Relaxed structures: Zr2PdSe6

Films of Zr2PdSe6 were cut with (001) or (100) faces. Each has the bulk's composition, and bare surfaces. Indices refer to the conventional cell of the ordered crystal (C2/m). The in-plane lattice was held at the bulk's, and all atoms relaxed.

Zr2PdSe6 (C2/m), relaxed in PBEsol (VASP):
{"group": "C2/m", "cell": {"a": 10.22, "b": 3.68, "c": 10.516, "beta": 108.07}, "sites": [["Pd", "2a", 0, 0, 0], ["Se", "4i", 0.0044, 0, 0.2363], ["Se", "4i", 0.1328, 0.5, 0.5215], ["Se", "4i", 0.2429, 0, 0.1156], ["Zr", "4i", 0.2146, 0.5, 0.2891]]}

The (001) surface of Zr2PdSe6 (C2/m), 10.1 Å film, relaxed in r2SCAN (VASP):
9
Lattice="3.7341 0 0 -1.8671 5.2272 0 0 0 22.6332" pbc="T T F"
Se 1.867 0.459 6.698
Zr 1.867 4.838 8.349
Se 0 2.791 8.852
Se 1.867 0.27 10.229
Pd 0 3.387 11.317
Se 0 1.277 12.404
Se 0 3.982 13.781
Zr 1.867 1.936 14.284
Se 0 1.087 15.936

The (001) surface of Zr2PdSe6 (C2/m), 10.1 Å film, relaxed in PBEsol (VASP):
9
Lattice="3.6799 0 0 -1.8399 5.1096 0 0 0 22.6332" pbc="T T F"
Se 1.84 0.582 6.77
Zr 1.84 4.748 8.388
Se 0 2.696 8.868
Se 1.84 0.309 10.246
Pd 0 3.31 11.317
Se 0 1.202 12.388
Se 0 3.925 13.765
Zr 1.84 1.873 14.245
Se 0 0.929 15.863

The (100) surface of Zr2PdSe6 (C2/m), 9.9 Å film, relaxed in r2SCAN (VASP):
18
Lattice="10.697 0 0 0 3.7341 0 0 0 22.7316" pbc="T T F"
Se 2.831 1.867 6.231
Zr 4.191 0 7.51
Se 6.82 0 7.767
Pd 1.845 1.867 8.677
Se 10.029 1.867 8.712
Se 4.299 1.867 9.357
Se 7.224 0 10.198
Zr 10.032 0 10.781
Se 1.258 1.867 10.956
Se 3.761 0 11.776
Zr 5.685 1.867 11.95
Se 8.492 1.867 12.533
Se 0.72 0 13.375
Se 5.688 0 14.02
Pd 3.174 0 14.054
Se 8.896 1.867 14.964
Zr 0.828 1.867 15.222
Se 2.188 0 16.5

The (100) surface of Zr2PdSe6 (C2/m), 9.9 Å film, relaxed in PBEsol (VASP):
18
Lattice="10.5158 0 0 0 3.6799 0 0 0 22.7316" pbc="T T F"
Se 2.678 1.84 6.28
Zr 4.063 0 7.539
Se 6.688 0 7.781
Pd 1.828 1.84 8.713
Se 9.844 1.84 8.754
Se 4.268 1.84 9.386
Se 7.11 0 10.22
Zr 9.86 0 10.81
Se 1.276 1.84 10.998
Se 3.659 0 11.734
Zr 5.59 1.84 11.922
Se 8.34 1.84 12.512
Se 0.667 0 13.345
Pd 3.106 0 14.019
Se 5.606 0 13.978
Se 8.762 1.84 14.95
Zr 0.871 1.84 15.193
Se 2.256 0 16.452
